Relaxed structures: YPd7

One point defect at a time was put into YPd7: Y vacancy; Pd vacancy (next to 10 Pd and 2 Y); H interstitial. The perfect cell has 32 atoms. Its lattice was held, and the atoms relaxed.

YPd7 (Fm-3m), relaxed in PBEsol:
{"group": "Fm-3m", "cell": {"a": 7.925}, "sites": [["Pd", "4b", 0, 0, 0.5], ["Pd", "24d", 0, 0.25, 0.25], ["Y", "4a", 0, 0, 0]]}

A neutral Y vacancy in YPd7 (Fm-3m), 32-atom cell, relaxed in r2SCAN:
{"group": "Pm-3m", "cell": {"a": 7.995}, "sites": [["Pd", "1b", 0.5, 0.5, 0.5], ["Pd", "3d", 0, 0, 0.5], ["Pd", "12i", 0, 0.2431, 0.2431], ["Pd", "12j", 0.2482, 0.2482, 0.5], ["Y", "3c", 0, 0.5, 0.5]]}

A neutral Y vacancy in YPd7 (Fm-3m), 32-atom cell, relaxed in PBEsol:
{"group": "Pm-3m", "cell": {"a": 7.925}, "sites": [["Pd", "1b", 0.5, 0.5, 0.5], ["Pd", "3d", 0, 0, 0.5], ["Pd", "12i", 0, 0.243, 0.243], ["Pd", "12j", 0.2481, 0.2481, 0.5], ["Y", "3c", 0, 0.5, 0.5]]}

A neutral Pd vacancy (next to 10 Pd and 2 Y) in YPd7 (Fm-3m), 32-atom cell, relaxed in r2SCAN:
{"group": "Cmmm", "cell": {"a": 11.307, "b": 11.307, "c": 7.995}, "sites": [["Pd", "2a", 0, 0, 0], ["Pd", "2c", 0, 0.5, 0.5], ["Pd", "2d", 0, 0, 0.5], ["Pd", "4e", 0.25, 0.25, 0], ["Pd", "4f", 0.25, 0.25, 0.5], ["Pd", "4g", 0.2471, 0.5, 0], ["Pd", "4j", 0, 0.2503, 0.5], ["Pd", "16r", 0.1241, 0.1264, 0.2458], ["Pd", "16r", 0.1253, 0.377, 0.251], ["Y", "4h", 0.2467, 0, 0.5], ["Y", "4i", 0, 0.2675, 0]]}

A neutral Pd vacancy (next to 10 Pd and 2 Y) in YPd7 (Fm-3m), 32-atom cell, relaxed in PBEsol:
{"group": "Cmmm", "cell": {"a": 11.207, "b": 11.207, "c": 7.925}, "sites": [["Pd", "2a", 0, 0, 0], ["Pd", "2c", 0, 0.5, 0.5], ["Pd", "2d", 0, 0, 0.5], ["Pd", "4e", 0.25, 0.25, 0], ["Pd", "4f", 0.25, 0.25, 0.5], ["Pd", "4g", 0.2474, 0.5, 0], ["Pd", "4j", 0, 0.2503, 0.5], ["Pd", "16r", 0.1239, 0.1265, 0.2456], ["Pd", "16r", 0.1255, 0.3771, 0.2516], ["Y", "4h", 0.2464, 0, 0.5], ["Y", "4i", 0, 0.2684, 0]]}

A neutral H interstitial in YPd7 (Fm-3m), 32-atom cell, relaxed in r2SCAN:
{"group": "P-43m", "cell": {"a": 7.995}, "sites": [["H", "1a", 0, 0, 0], ["Pd", "4e", 0.2514, 0.2514, 0.7486], ["Pd", "6f", 0, 0, 0.252], ["Pd", "6g", 0.2498, 0.5, 0.5], ["Pd", "12h", 0, 0.2501, 0.5], ["Y", "4e", 0.251, 0.251, 0.251]]}

A neutral H interstitial in YPd7 (Fm-3m), 32-atom cell, relaxed in PBEsol:
{"group": "P-43m", "cell": {"a": 7.925}, "sites": [["H", "1a", 0, 0, 0], ["Pd", "4e", 0.2512, 0.2512, 0.7488], ["Pd", "6f", 0, 0, 0.2525], ["Pd", "6g", 0.2499, 0.5, 0.5], ["Pd", "12h", 0, 0.2503, 0.5], ["Y", "4e", 0.2509, 0.2509, 0.2509]]}
